Relaxed structures from a DFT study of interstitial Ta in WS2 (P63/mmc)

They can include metastable forms and reference structures, such as a clean host or a free molecule. Learned potentials proposed many of the starting structures, and made any amorphous part.

A periodic cell (S36TaW18, charge +3, atomic moments summing to 1.5 μB), relaxed in r2SCAN+rVV10:
55
Lattice="9.5115 0 0 4.7557 8.2372 0 0 0 12.4942" pbc="T T T"
Ta 14.253 8.229 0.002
S 4.749 0.915 1.597
S 7.936 0.983 1.614
S 3.163 3.662 1.594
S 6.346 3.668 1.594
S 9.509 3.672 1.618
S 4.814 6.388 1.619
S 7.929 6.407 1.62
S 11.085 6.407 1.601
S 1.575 0.914 1.662
W 12.676 7.322 3.138
W 3.182 1.84 3.159
W 6.314 1.837 3.153
W 9.506 1.86 3.21
W 4.746 4.55 3.153
W 7.918 4.574 3.175
W 11.095 4.575 3.164
W 6.361 7.306 3.213
W 9.507 7.325 3.166
S 1.604 0.931 4.743
S 4.758 0.926 4.726
S 7.908 0.914 4.716
S 3.175 3.664 4.726
S 6.325 3.654 4.726
S 9.514 3.685 4.746
S 4.739 6.396 4.717
S 7.945 6.402 4.748
S 11.116 6.421 4.712
S 6.322 1.836 7.739
S 4.754 4.553 7.742
S 12.663 7.306 7.745
S 3.154 1.818 7.773
S 9.528 1.842 7.77
S 7.943 4.583 7.763
S 11.09 4.572 7.762
S 6.36 7.323 7.77
S 9.508 7.311 7.761
W 1.593 0.916 9.346
W 4.76 0.912 9.321
W 7.907 0.931 9.274
W 3.172 3.663 9.323
W 6.349 3.664 9.313
W 9.521 3.685 9.336
W 4.762 6.378 9.277
W 7.952 6.4 9.336
W 11.083 6.396 9.329
S 12.69 7.323 10.822
S 3.181 1.831 10.885
S 6.338 1.83 10.867
S 9.458 1.844 10.87
S 4.758 4.566 10.869
S 7.921 4.569 10.894
S 11.104 4.575 10.893
S 6.33 7.262 10.876
S 9.518 7.322 10.891

A periodic cell (S36TaW18, charge +1, atomic moments summing to 1.5 μB), relaxed in r2SCAN+rVV10:
55
Lattice="9.5115 0 0 4.7557 8.2372 0 0 0 12.4942" pbc="T T T"
S 4.758 0.914 1.613
S 3.169 3.662 1.621
S 6.344 3.665 1.615
S 9.512 3.661 1.634
S 7.924 6.414 1.633
S 11.105 6.417 1.634
S 1.541 0.914 1.696
S 7.97 0.928 1.692
S 4.766 6.426 1.687
W 3.186 1.829 3.181
W 6.319 1.835 3.182
W 4.753 4.556 3.184
W 7.931 4.58 3.194
W 11.089 4.579 3.191
W 9.509 7.328 3.189
W 12.662 7.308 3.243
W 9.504 1.889 3.275
W 6.363 7.3 3.253
S 3.178 3.656 4.744
S 6.335 3.658 4.746
S 1.609 0.929 4.779
S 4.76 0.925 4.75
S 7.902 0.928 4.778
S 9.514 3.708 4.786
S 4.754 6.382 4.774
S 7.953 6.401 4.775
S 11.081 6.403 4.768
S 3.186 1.835 7.72
S 6.313 1.837 7.712
S 9.513 1.855 7.714
S 4.753 4.529 7.702
S 7.931 4.579 7.742
S 11.089 4.581 7.744
S 6.364 7.309 7.71
S 9.507 7.312 7.737
S 12.658 7.308 7.708
W 1.605 0.929 9.245
W 7.904 0.937 9.234
W 4.763 6.349 9.213
W 4.758 0.909 9.299
W 3.178 3.659 9.297
W 6.336 3.657 9.294
W 9.514 3.681 9.304
W 7.948 6.402 9.306
W 11.08 6.408 9.306
S 9.501 1.811 10.8
S 6.296 7.309 10.797
S 12.726 7.323 10.791
S 3.162 1.82 10.854
S 6.343 1.823 10.854
S 4.755 4.576 10.854
S 7.923 4.572 10.873
S 11.097 4.576 10.867
S 9.509 7.323 10.874
Ta 9.505 0.001 12.491

A periodic cell (S36TaW18, charge +1, atomic moments summing to 3 μB), relaxed in r2SCAN+rVV10:
55
Lattice="9.5115 0 0 4.7557 8.2372 0 0 0 12.4942" pbc="T T T"
S 3.175 3.634 1.649
S 6.345 3.631 1.646
S 1.57 0.871 1.697
S 4.767 0.888 1.652
S 7.942 0.876 1.69
S 9.514 3.626 1.659
S 4.759 6.399 1.686
S 7.928 6.377 1.658
S 11.1 6.376 1.66
W 3.181 1.803 3.202
W 6.334 1.798 3.221
W 4.75 4.53 3.214
W 7.923 4.542 3.213
W 11.094 4.537 3.213
W 9.505 7.288 3.215
W 9.503 1.815 3.258
W 6.359 7.268 3.258
W 12.663 7.282 3.257
S 1.608 0.893 4.784
S 4.756 0.892 4.772
S 7.915 0.891 4.802
S 3.176 3.625 4.771
S 6.332 3.627 4.772
S 9.514 3.649 4.786
S 4.755 6.36 4.794
S 7.947 6.364 4.791
S 11.081 6.365 4.787
S 3.188 1.837 7.709
S 6.322 1.836 7.705
S 9.512 1.841 7.702
S 4.754 4.552 7.71
S 7.935 4.574 7.723
S 11.091 4.574 7.723
S 6.352 7.311 7.693
S 9.509 7.308 7.723
S 12.659 7.308 7.711
W 1.605 0.92 9.238
W 7.909 0.932 9.237
W 4.765 6.387 9.237
W 4.763 0.913 9.28
W 3.174 3.664 9.283
W 6.346 3.658 9.282
W 9.515 3.671 9.28
W 7.931 6.403 9.274
W 11.084 6.397 9.29
S 3.169 1.826 10.835
S 6.34 1.824 10.838
S 9.511 1.801 10.81
S 4.754 4.576 10.836
S 7.922 4.57 10.85
S 11.091 4.567 10.845
S 6.325 7.329 10.809
S 9.5 7.313 10.842
S 12.693 7.326 10.795
Ta 14.251 8.215 12.492

A periodic cell (S36TaW18, charge -1, atomic moments summing to 2.9 μB), relaxed in r2SCAN+rVV10:
55
Lattice="9.5115 0 0 4.7557 8.2372 0 0 0 12.4942" pbc="T T T"
Ta 3.09 1.79 0.423
S 1.403 0.811 1.605
S 4.848 0.905 1.653
S 7.922 0.928 1.704
S 3.208 3.748 1.66
S 6.357 3.669 1.693
S 9.521 3.658 1.685
S 4.762 6.397 1.703
S 7.93 6.414 1.684
S 11.095 6.404 1.702
W 7.938 4.58 3.247
W 12.679 7.319 3.249
W 3.184 1.839 3.282
W 9.486 1.841 3.28
W 6.355 1.85 3.275
W 4.781 4.577 3.275
W 11.084 4.561 3.275
W 6.342 7.29 3.278
W 9.493 7.313 3.275
S 1.599 0.921 4.802
S 4.759 0.919 4.816
S 7.923 0.902 4.83
S 3.178 3.665 4.819
S 6.37 3.675 4.827
S 9.504 3.669 4.825
S 4.748 6.412 4.827
S 7.934 6.396 4.823
S 11.096 6.407 4.811
S 3.173 1.832 7.652
S 6.377 1.847 7.668
S 9.483 1.839 7.676
S 4.791 4.593 7.673
S 7.932 4.578 7.718
S 11.064 4.592 7.674
S 6.334 7.293 7.672
S 9.515 7.285 7.672
S 12.68 7.32 7.711
W 1.551 0.895 9.185
W 4.807 0.892 9.179
W 3.176 3.716 9.182
W 7.927 0.925 9.261
W 6.343 3.658 9.261
W 9.524 3.652 9.262
W 4.766 6.406 9.259
W 7.925 6.427 9.26
W 11.09 6.402 9.256
S 3.188 1.839 10.636
S 6.314 1.819 10.812
S 9.534 1.812 10.819
S 4.738 4.562 10.81
S 7.927 4.579 10.824
S 11.116 4.563 10.811
S 9.512 7.344 10.81
S 12.676 7.318 10.824
S 6.338 7.35 10.815

A periodic cell (S36TaW18, charge -3, atomic moments summing to 1.4 μB), relaxed in r2SCAN+rVV10:
55
Lattice="9.5115 0 0 4.7557 8.2372 0 0 0 12.4942" pbc="T T T"
Ta 3.095 1.774 0.436
S 1.391 0.827 1.597
S 4.853 0.886 1.602
S 3.182 3.719 1.621
S 7.903 0.943 1.716
S 6.348 3.667 1.674
S 9.524 3.655 1.68
S 4.762 6.377 1.706
S 7.928 6.42 1.676
S 11.109 6.405 1.684
W 7.935 4.58 3.24
W 12.676 7.315 3.245
W 3.203 1.839 3.286
W 9.484 1.845 3.283
W 6.333 1.878 3.293
W 4.788 4.549 3.287
W 11.089 4.572 3.262
W 6.339 7.299 3.273
W 9.512 7.31 3.258
S 1.605 0.928 4.796
S 4.761 0.906 4.82
S 7.916 0.904 4.829
S 3.17 3.665 4.819
S 6.384 3.689 4.845
S 9.505 3.676 4.819
S 4.753 6.41 4.821
S 7.936 6.404 4.809
S 11.105 6.413 4.807
S 3.176 1.835 7.66
S 9.481 1.837 7.672
S 6.38 1.85 7.668
S 4.798 4.593 7.673
S 7.935 4.579 7.727
S 11.06 4.593 7.672
S 6.328 7.296 7.668
S 9.519 7.282 7.666
S 12.675 7.318 7.717
W 1.546 0.896 9.19
W 4.81 0.878 9.177
W 3.168 3.726 9.181
W 7.926 0.928 9.265
W 9.537 3.642 9.268
W 6.339 3.654 9.26
W 4.769 6.406 9.263
W 7.924 6.446 9.261
W 11.079 6.396 9.259
S 3.186 1.839 10.679
S 6.31 1.817 10.82
S 9.543 1.807 10.835
S 4.736 4.56 10.815
S 7.931 4.584 10.82
S 11.122 4.557 10.829
S 12.676 7.318 10.831
S 6.337 7.36 10.827
S 9.507 7.353 10.824

A periodic cell (S36TaW18, charge +5), relaxed in r2SCAN+rVV10:
55
Lattice="9.5115 0 0 4.7557 8.2372 0 0 0 12.4942" pbc="T T T"
Ta 9.507 0.009 0.011
S 4.755 0.921 1.529
S 1.658 0.956 1.492
S 7.849 0.968 1.483
S 3.17 3.665 1.526
S 6.347 3.669 1.511
S 9.517 3.697 1.515
S 4.762 6.325 1.485
S 7.954 6.401 1.518
S 11.076 6.4 1.522
W 9.506 1.841 3.043
W 6.349 7.314 3.05
W 12.672 7.32 3.048
W 3.186 1.843 3.088
W 6.318 1.847 3.083
W 4.756 4.548 3.083
W 7.919 4.575 3.082
W 11.098 4.576 3.089
W 9.509 7.327 3.09
S 1.571 0.914 4.614
S 7.939 0.917 4.616
S 9.51 3.646 4.634
S 4.758 6.421 4.616
S 7.911 6.417 4.64
S 11.118 6.424 4.64
S 4.761 0.928 4.66
S 3.178 3.666 4.661
S 6.342 3.664 4.66
S 3.15 1.813 7.846
S 6.357 1.818 7.848
S 4.757 4.588 7.849
S 7.927 4.575 7.83
S 11.087 4.572 7.828
S 9.506 7.307 7.83
S 9.508 1.817 7.872
S 6.33 7.32 7.869
S 12.693 7.323 7.872
W 1.595 0.917 9.436
W 4.757 0.909 9.398
W 7.919 0.922 9.438
W 3.168 3.662 9.397
W 6.348 3.663 9.405
W 9.51 3.688 9.407
W 4.761 6.392 9.435
W 7.946 6.391 9.407
W 11.082 6.394 9.402
S 3.19 1.837 10.964
S 6.312 1.835 10.968
S 9.507 1.908 11.002
S 4.75 4.542 10.969
S 7.919 4.569 10.977
S 11.098 4.572 10.963
S 6.402 7.274 11.004
S 9.511 7.317 10.961
S 12.621 7.279 10.996

A periodic cell (S36TaW18, charge -2, atomic moments summing to 2.2 μB), relaxed in r2SCAN+rVV10:
55
Lattice="9.5115 0 0 4.7557 8.2372 0 0 0 12.4942" pbc="T T T"
Ta 3.087 1.734 0.457
S 1.313 0.77 1.493
S 4.855 0.894 1.654
S 7.909 0.937 1.694
S 3.194 3.712 1.657
S 6.353 3.661 1.687
S 9.525 3.667 1.675
S 4.753 6.386 1.697
S 7.932 6.421 1.673
S 11.102 6.407 1.69
W 7.934 4.583 3.235
W 12.675 7.33 3.242
W 6.359 1.843 3.281
W 9.493 1.839 3.254
W 3.226 1.868 3.313
W 4.769 4.562 3.267
W 11.095 4.571 3.267
W 6.338 7.307 3.251
W 9.505 7.313 3.268
S 1.612 0.933 4.772
S 4.776 0.908 4.833
S 7.942 0.909 4.827
S 3.175 3.691 4.835
S 6.375 3.683 4.824
S 9.507 3.671 4.805
S 4.756 6.42 4.806
S 7.925 6.406 4.804
S 11.103 6.41 4.809
S 3.173 1.835 7.667
S 6.374 1.846 7.676
S 9.488 1.836 7.683
S 4.8 4.595 7.681
S 7.932 4.577 7.725
S 11.058 4.593 7.676
S 6.334 7.299 7.68
S 9.517 7.288 7.68
S 12.676 7.319 7.717
W 1.555 0.898 9.203
W 4.802 0.89 9.19
W 3.167 3.726 9.185
W 7.925 0.924 9.267
W 9.529 3.65 9.271
W 6.347 3.652 9.265
W 4.768 6.41 9.266
W 7.926 6.432 9.267
W 11.086 6.397 9.263
S 3.176 1.86 10.683
S 6.316 1.816 10.824
S 9.535 1.811 10.829
S 4.739 4.565 10.813
S 7.93 4.58 10.828
S 11.119 4.558 10.827
S 6.34 7.348 10.825
S 9.51 7.347 10.823
S 12.678 7.318 10.833

A periodic cell (S36TaW18, atomic moments summing to 0.7 μB), relaxed in r2SCAN+rVV10:
55
Lattice="9.5115 0 0 4.7557 8.2372 0 0 0 12.4942" pbc="T T T"
Ta 2.863 1.463 0.662
S 0.867 0.625 1.207
S 4.885 0.9 1.65
S 3.191 3.635 1.582
S 6.369 3.674 1.631
S 9.533 3.68 1.603
S 4.734 6.319 1.648
S 11.13 6.408 1.62
S 7.979 6.453 1.58
S 7.809 0.952 1.674
W 9.487 1.831 3.135
W 6.351 7.362 3.082
W 4.815 4.538 3.24
W 7.952 4.611 3.16
W 11.119 4.575 3.17
W 9.56 7.32 3.197
W 12.675 7.317 3.195
W 3.322 1.889 3.284
W 6.354 1.911 3.288
S 1.627 0.949 4.637
S 9.543 3.669 4.71
S 11.127 6.397 4.749
S 4.832 6.458 4.71
S 7.922 6.464 4.697
S 4.832 0.887 4.834
S 7.985 0.932 4.761
S 3.187 3.734 4.797
S 6.428 3.746 4.807
S 6.358 1.839 7.739
S 4.778 4.598 7.744
S 11.08 4.585 7.742
S 9.513 7.307 7.744
S 3.167 1.835 7.763
S 9.519 1.828 7.759
S 7.931 4.581 7.763
S 6.344 7.329 7.768
S 12.681 7.319 7.76
W 1.582 0.921 9.327
W 4.791 0.906 9.282
W 7.932 0.923 9.313
W 3.177 3.712 9.282
W 6.351 3.666 9.313
W 9.523 3.665 9.319
W 4.766 6.418 9.323
W 7.939 6.418 9.323
W 11.096 6.408 9.314
S 3.211 1.883 10.824
S 6.337 1.825 10.866
S 9.503 1.837 10.876
S 4.755 4.579 10.867
S 7.929 4.574 10.878
S 11.104 4.575 10.877
S 6.354 7.317 10.886
S 9.515 7.334 10.876
S 12.676 7.321 10.875

A periodic cell (S36TaW18, atomic moments summing to 2.2 μB), relaxed in r2SCAN+rVV10:
55
Lattice="9.5115 0 0 4.7557 8.2372 0 0 0 12.4942" pbc="T T T"
Ta 2.936 1.511 0.552
S 1.04 0.679 1.373
S 3.198 3.666 1.612
S 9.524 3.679 1.641
S 4.726 6.354 1.65
S 7.952 6.446 1.625
S 4.904 0.902 1.676
S 7.87 0.942 1.686
S 6.366 3.682 1.665
S 11.119 6.405 1.658
W 9.472 1.853 3.212
W 4.773 4.573 3.233
W 7.947 4.607 3.199
W 11.111 4.564 3.215
W 6.317 7.322 3.156
W 9.536 7.327 3.229
W 12.683 7.319 3.223
W 3.316 1.869 3.292
W 6.369 1.874 3.277
S 1.63 0.946 4.678
S 7.926 6.446 4.746
S 4.828 0.894 4.837
S 7.962 0.915 4.805
S 3.186 3.704 4.807
S 6.39 3.725 4.802
S 9.526 3.688 4.764
S 4.79 6.433 4.763
S 11.114 6.397 4.774
S 3.169 1.836 7.715
S 6.372 1.845 7.709
S 9.51 1.832 7.73
S 4.778 4.601 7.715
S 7.927 4.58 7.74
S 11.073 4.589 7.715
S 6.339 7.323 7.733
S 9.511 7.294 7.712
S 12.681 7.319 7.739
W 4.801 0.897 9.23
W 3.175 3.716 9.241
W 1.576 0.915 9.281
W 7.933 0.921 9.293
W 6.344 3.667 9.29
W 9.518 3.665 9.295
W 4.763 6.416 9.297
W 7.931 6.418 9.297
W 11.093 6.406 9.291
S 3.23 1.869 10.733
S 6.332 1.822 10.839
S 4.748 4.579 10.844
S 11.104 4.573 10.85
S 9.511 7.338 10.846
S 9.51 1.834 10.853
S 7.923 4.576 10.858
S 6.349 7.327 10.86
S 12.675 7.321 10.857

A periodic cell (S36TaW18, atomic moments summing to 3.6 μB), relaxed in r2SCAN+rVV10:
55
Lattice="9.5115 0 0 4.7557 8.2372 0 0 0 12.4942" pbc="T T T"
Ta 3.171 1.831 0.396
S 1.491 0.863 1.683
S 4.851 0.867 1.688
S 7.924 0.927 1.707
S 6.345 3.663 1.698
S 9.514 3.661 1.694
S 3.177 3.764 1.689
S 4.762 6.401 1.705
S 7.928 6.409 1.692
S 11.095 6.404 1.7
W 3.166 1.826 3.291
W 6.353 1.847 3.283
W 9.488 1.844 3.282
W 4.777 4.577 3.281
W 7.928 4.576 3.252
W 11.072 4.579 3.279
W 6.342 7.292 3.28
W 9.502 7.294 3.279
W 12.677 7.317 3.252
S 1.583 0.913 4.818
S 4.755 0.911 4.819
S 7.923 0.903 4.83
S 3.17 3.662 4.819
S 6.361 3.671 4.833
S 9.498 3.667 4.83
S 4.747 6.41 4.828
S 7.925 6.393 4.83
S 11.104 6.41 4.826
S 3.171 1.831 7.642
S 6.374 1.847 7.667
S 9.478 1.843 7.667
S 4.788 4.593 7.668
S 7.93 4.578 7.709
S 11.067 4.594 7.668
S 6.333 7.286 7.665
S 9.515 7.286 7.666
S 12.679 7.32 7.704
W 1.545 0.891 9.171
W 4.804 0.891 9.172
W 3.174 3.715 9.175
W 7.927 0.922 9.254
W 6.344 3.662 9.254
W 9.522 3.658 9.255
W 4.763 6.406 9.253
W 7.928 6.421 9.253
W 11.092 6.405 9.252
S 3.168 1.827 10.599
S 6.319 1.82 10.802
S 9.531 1.815 10.803
S 4.738 4.563 10.802
S 7.928 4.578 10.817
S 11.114 4.564 10.805
S 6.338 7.345 10.802
S 9.511 7.343 10.803
S 12.679 7.319 10.819

A periodic cell (S36TaW18, charge +2, atomic moments summing to 2.2 μB), relaxed in r2SCAN+rVV10:
55
Lattice="9.5115 0 0 4.7557 8.2372 0 0 0 12.4942" pbc="T T T"
S 4.758 0.918 1.628
S 3.17 3.669 1.627
S 6.348 3.67 1.621
S 9.513 3.661 1.646
S 7.923 6.415 1.647
S 11.104 6.416 1.649
S 1.572 0.911 1.701
S 7.941 0.913 1.696
S 4.758 6.429 1.698
W 3.188 1.843 3.191
W 6.321 1.845 3.191
W 4.755 4.556 3.19
W 7.924 4.577 3.198
W 11.094 4.577 3.199
W 9.508 7.324 3.2
W 9.507 1.857 3.255
W 6.36 7.309 3.256
W 12.658 7.311 3.256
S 1.611 0.934 4.778
S 4.76 0.929 4.755
S 7.905 0.934 4.78
S 3.18 3.664 4.755
S 6.336 3.662 4.755
S 9.513 3.688 4.776
S 4.757 6.385 4.781
S 7.948 6.4 4.778
S 11.077 6.399 4.778
S 3.189 1.838 7.71
S 6.319 1.837 7.71
S 9.51 1.852 7.707
S 4.753 4.55 7.712
S 7.93 4.575 7.733
S 11.087 4.573 7.733
S 6.362 7.303 7.707
S 9.507 7.309 7.732
S 12.656 7.303 7.709
W 1.608 0.926 9.232
W 7.907 0.928 9.231
W 4.76 6.38 9.233
W 4.759 0.913 9.288
W 3.173 3.661 9.289
W 6.342 3.66 9.289
W 9.511 3.681 9.297
W 7.946 6.393 9.297
W 11.079 6.394 9.296
S 3.163 1.821 10.838
S 6.344 1.822 10.841
S 9.509 1.808 10.79
S 4.754 4.576 10.842
S 6.326 7.324 10.791
S 12.695 7.326 10.786
S 7.918 4.567 10.867
S 11.097 4.568 10.86
S 9.509 7.319 10.859
Ta 14.265 8.235 12.491

A periodic cell (S36TaW18, charge +4, atomic moments summing to 0.8 μB), relaxed in r2SCAN+rVV10:
55
Lattice="9.5115 0 0 4.7557 8.2372 0 0 0 12.4942" pbc="T T T"
Ta 14.263 8.235 0.001
S 7.873 0.963 1.534
S 1.64 0.895 1.585
S 4.747 0.921 1.572
S 3.163 3.67 1.562
S 6.341 3.674 1.557
S 9.51 3.688 1.564
S 4.811 6.375 1.583
S 7.941 6.406 1.583
S 11.078 6.407 1.567
W 6.315 1.847 3.122
W 9.506 1.841 3.107
W 3.181 1.851 3.132
W 4.747 4.55 3.127
W 7.917 4.574 3.134
W 11.095 4.577 3.128
W 9.508 7.329 3.138
W 12.673 7.322 3.103
W 6.368 7.304 3.171
S 1.582 0.933 4.687
S 4.757 0.935 4.699
S 7.927 0.922 4.662
S 3.169 3.671 4.7
S 6.331 3.661 4.698
S 9.51 3.65 4.683
S 4.743 6.405 4.684
S 7.941 6.401 4.714
S 11.115 6.423 4.684
S 3.153 1.815 7.802
S 6.326 1.836 7.773
S 9.524 1.832 7.803
S 4.757 4.587 7.805
S 7.936 4.577 7.79
S 11.097 4.566 7.787
S 6.34 7.315 7.825
S 9.509 7.301 7.789
S 12.684 7.304 7.801
W 4.759 0.909 9.349
W 7.899 0.933 9.317
W 1.595 0.915 9.382
W 3.172 3.66 9.359
W 6.349 3.663 9.354
W 9.52 3.686 9.361
W 4.76 6.396 9.379
W 7.951 6.39 9.366
W 11.085 6.386 9.356
S 3.188 1.83 10.919
S 6.325 1.831 10.905
S 9.458 1.859 10.906
S 4.756 4.549 10.924
S 7.926 4.563 10.931
S 11.104 4.567 10.925
S 9.52 7.317 10.916
S 12.627 7.343 10.902
S 6.391 7.278 10.953

A periodic cell (S36TaW18, charge -5), relaxed in r2SCAN+rVV10:
55
Lattice="9.5115 0 0 4.7557 8.2372 0 0 0 12.4942" pbc="T T T"
Ta 3.149 1.827 0.422
S 1.461 0.85 1.552
S 4.847 0.888 1.584
S 3.193 3.744 1.599
S 7.921 0.96 1.72
S 6.35 3.667 1.669
S 9.532 3.657 1.679
S 4.78 6.391 1.725
S 7.935 6.426 1.684
S 11.085 6.396 1.73
W 3.172 1.827 3.261
W 6.327 1.885 3.291
W 9.499 1.873 3.301
W 4.794 4.542 3.29
W 7.933 4.58 3.25
W 11.067 4.553 3.303
W 6.371 7.282 3.308
W 9.479 7.286 3.31
W 12.672 7.323 3.252
S 1.598 0.919 4.806
S 4.739 0.915 4.814
S 7.908 0.902 4.826
S 3.172 3.643 4.816
S 9.485 3.67 4.846
S 4.732 6.403 4.824
S 7.923 6.379 4.849
S 11.118 6.41 4.827
S 6.375 3.68 4.854
S 6.314 7.294 7.64
S 9.525 7.276 7.649
S 3.175 1.831 7.651
S 9.476 1.83 7.652
S 6.38 1.856 7.657
S 4.801 4.588 7.668
S 7.945 4.584 7.732
S 11.057 4.597 7.659
S 12.673 7.321 7.716
W 1.534 0.88 9.172
W 4.813 0.866 9.162
W 3.158 3.728 9.166
W 7.912 6.477 9.247
W 7.922 0.938 9.259
W 9.556 3.618 9.258
W 6.341 3.65 9.255
W 4.774 6.404 9.255
W 11.074 6.391 9.252
S 3.177 1.828 10.687
S 6.298 1.82 10.821
S 9.552 1.795 10.84
S 11.129 4.55 10.829
S 4.732 4.553 10.811
S 7.941 4.595 10.801
S 12.674 7.319 10.826
S 6.33 7.373 10.833
S 9.507 7.36 10.823

A periodic cell (S36TaW18, charge -4, atomic moments summing to 0.7 μB), relaxed in r2SCAN+rVV10:
55
Lattice="9.5115 0 0 4.7557 8.2372 0 0 0 12.4942" pbc="T T T"
Ta 3.135 1.787 0.438
S 1.383 0.82 1.538
S 4.86 0.904 1.615
S 3.201 3.71 1.616
S 7.905 0.949 1.728
S 6.349 3.669 1.676
S 9.527 3.657 1.678
S 4.758 6.375 1.705
S 7.933 6.422 1.677
S 11.102 6.393 1.697
W 7.933 4.582 3.244
W 12.674 7.309 3.246
W 3.189 1.831 3.287
W 6.33 1.888 3.301
W 9.501 1.852 3.285
W 4.794 4.548 3.29
W 11.083 4.56 3.279
W 6.337 7.308 3.265
W 9.509 7.311 3.271
S 1.602 0.923 4.802
S 4.754 0.909 4.825
S 7.92 0.904 4.825
S 3.173 3.658 4.822
S 9.496 3.671 4.826
S 4.753 6.414 4.818
S 7.925 6.407 4.808
S 11.101 6.409 4.811
S 6.382 3.693 4.856
S 6.321 7.29 7.65
S 3.174 1.834 7.658
S 9.478 1.837 7.664
S 6.379 1.857 7.666
S 4.795 4.588 7.678
S 7.941 4.584 7.73
S 11.063 4.596 7.671
S 9.522 7.28 7.661
S 12.674 7.319 7.717
W 1.541 0.878 9.175
W 4.808 0.876 9.172
W 3.16 3.721 9.181
W 7.923 0.931 9.263
W 9.548 3.637 9.265
W 6.345 3.656 9.262
W 4.772 6.407 9.261
W 11.078 6.395 9.258
W 7.914 6.462 9.254
S 3.169 1.818 10.696
S 6.305 1.819 10.821
S 9.551 1.8 10.832
S 4.735 4.558 10.814
S 7.939 4.593 10.813
S 11.125 4.556 10.833
S 12.676 7.321 10.831
S 6.336 7.37 10.834
S 9.505 7.36 10.825

A periodic cell (S36TaW18, charge +3, atomic moments summing to 1.5 μB), relaxed in r2SCAN+rVV10:
55
Lattice="9.5115 0 0 4.7557 8.2372 0 0 0 12.4942" pbc="T T T"
Ta 7.914 2.565 -0.001
S 4.761 6.401 1.64
S 1.593 0.909 1.666
S 4.758 0.91 1.674
S 7.926 0.894 1.731
S 6.331 3.629 1.665
S 9.532 3.643 1.658
S 3.174 3.651 1.655
S 7.928 6.411 1.652
S 11.097 6.402 1.651
W 3.169 1.822 3.226
W 4.743 4.576 3.209
W 7.926 4.576 3.215
W 11.108 4.574 3.21
W 6.334 7.307 3.214
W 9.51 7.309 3.219
W 12.682 7.274 3.219
W 6.318 1.807 3.268
W 9.533 1.809 3.257
S 1.598 0.899 4.794
S 4.741 0.897 4.8
S 7.934 0.883 4.795
S 3.176 3.67 4.777
S 6.342 3.672 4.778
S 9.519 3.669 4.772
S 4.759 6.389 4.78
S 7.925 6.394 4.771
S 11.099 6.39 4.781
S 3.175 1.829 7.802
S 6.345 1.832 7.819
S 9.522 1.828 7.819
S 4.745 4.608 7.793
S 7.934 4.602 7.794
S 11.122 4.602 7.794
S 6.352 7.327 7.809
S 9.512 7.322 7.807
S 12.69 7.358 7.832
W 6.327 3.703 9.329
W 9.544 3.696 9.33
W 1.619 0.906 9.373
W 4.744 0.905 9.368
W 7.939 0.939 9.398
W 3.183 3.676 9.363
W 4.768 6.428 9.379
W 7.935 6.433 9.376
W 11.106 6.426 9.376
S 3.179 1.838 10.927
S 6.268 1.883 10.894
S 9.592 1.878 10.905
S 4.753 4.592 10.926
S 7.935 4.579 10.906
S 11.111 4.589 10.921
S 9.516 7.323 10.941
S 12.687 7.324 10.946
S 6.349 7.322 10.95

A periodic cell (S36TaW18, atomic moments summing to 0.8 μB), relaxed in r2SCAN+rVV10:
55
Lattice="9.5115 0 0 4.7557 8.2372 0 0 0 12.4942" pbc="T T T"
S 4.678 0.827 1.355
S 3.128 3.622 1.368
S 6.341 3.671 1.37
S 4.78 6.361 1.374
S 7.874 6.353 1.41
S 11.003 6.352 1.359
S 1.496 0.884 1.456
S 7.897 0.872 1.455
S 9.467 3.567 1.463
W 3.157 1.802 2.92
W 6.212 1.801 2.876
W 4.725 4.527 2.939
W 11.086 4.553 2.931
W 12.606 7.189 2.888
W 7.889 4.539 2.986
W 6.311 7.268 2.986
W 9.446 7.257 2.963
W 9.433 1.755 3.095
S 1.674 0.865 4.505
S 3.15 3.623 4.505
S 6.301 3.592 4.504
S 9.531 3.721 4.513
S 4.699 6.36 4.5
S 4.664 0.834 4.597
S 11.004 6.347 4.604
S 7.878 6.355 4.551
Ta 7.053 0.404 4.909
S 8.855 1.392 5.602
S 3.15 1.818 7.884
S 6.337 1.803 7.879
S 4.744 4.568 7.862
S 7.93 4.559 7.874
S 11.078 4.563 7.884
S 6.331 7.332 7.875
S 9.497 7.312 7.865
S 12.657 7.327 7.881
S 9.547 1.855 8.04
W 4.749 0.908 9.433
W 3.167 3.658 9.432
W 6.338 3.656 9.426
W 4.751 6.408 9.426
W 7.911 6.395 9.428
W 11.087 6.403 9.435
W 1.604 0.899 9.493
W 7.918 0.912 9.47
W 9.506 3.688 9.494
S 3.186 1.834 11.01
S 6.322 1.827 10.998
S 9.504 1.826 11.048
S 4.751 4.572 10.978
S 7.891 4.58 11.008
S 11.11 4.584 11.012
S 6.329 7.29 11.007
S 9.495 7.31 10.983
S 12.671 7.304 10.997
